Relaxed structures: MgAl3

Biaxial strain was applied to MgAl3 in the (001) plane. Positive strain is tensile. Indices refer to the conventional cell of the ordered crystal (Cmmm). On the cubic axes of the simpler crystal in which Mg and Al aren't told apart, (001) is of the type {110}. The atoms and the rest of the lattice relaxed, so that the only stress is the imposed one.

MgAl3 (Cmmm), -3% biaxial strain in the (001) plane, relaxed in PBEsol (VASP):
{"group": "Cmmm", "cell": {"a": 5.641, "b": 7.918, "c": 3.029}, "sites": [["Al", "2c", 0, 0.5, 0.5], ["Al", "4e", 0.25, 0.25, 0], ["Mg", "2d", 0, 0, 0.5]]}

MgAl3 (Cmmm), -1.5% biaxial strain in the (001) plane, relaxed in PBEsol (VASP):
{"group": "Cmmm", "cell": {"a": 5.728, "b": 8.041, "c": 2.993}, "sites": [["Al", "2c", 0, 0.5, 0.5], ["Al", "4e", 0.25, 0.25, 0], ["Mg", "2d", 0, 0, 0.5]]}

MgAl3 (Cmmm), +1.5% biaxial strain in the (001) plane, relaxed in PBEsol (VASP):
{"group": "Cmmm", "cell": {"a": 5.902, "b": 8.285, "c": 2.904}, "sites": [["Al", "2c", 0, 0.5, 0.5], ["Al", "4e", 0.25, 0.25, 0], ["Mg", "2d", 0, 0, 0.5]]}

MgAl3 (Cmmm), +3% biaxial strain in the (001) plane, relaxed in PBEsol (VASP):
{"group": "Cmmm", "cell": {"a": 5.99, "b": 8.408, "c": 2.853}, "sites": [["Al", "2c", 0, 0.5, 0.5], ["Al", "4e", 0.25, 0.25, 0], ["Mg", "2d", 0, 0, 0.5]]}

MgAl3 (Cmmm), +3% biaxial strain in the (001) plane, other dimensions held, relaxed in PBEsol (VASP):
{"group": "Cmmm", "cell": {"a": 5.99, "b": 8.408, "c": 2.953}, "sites": [["Al", "2c", 0, 0.5, 0.5], ["Al", "4e", 0.25, 0.25, 0], ["Mg", "2d", 0, 0, 0.5]]}
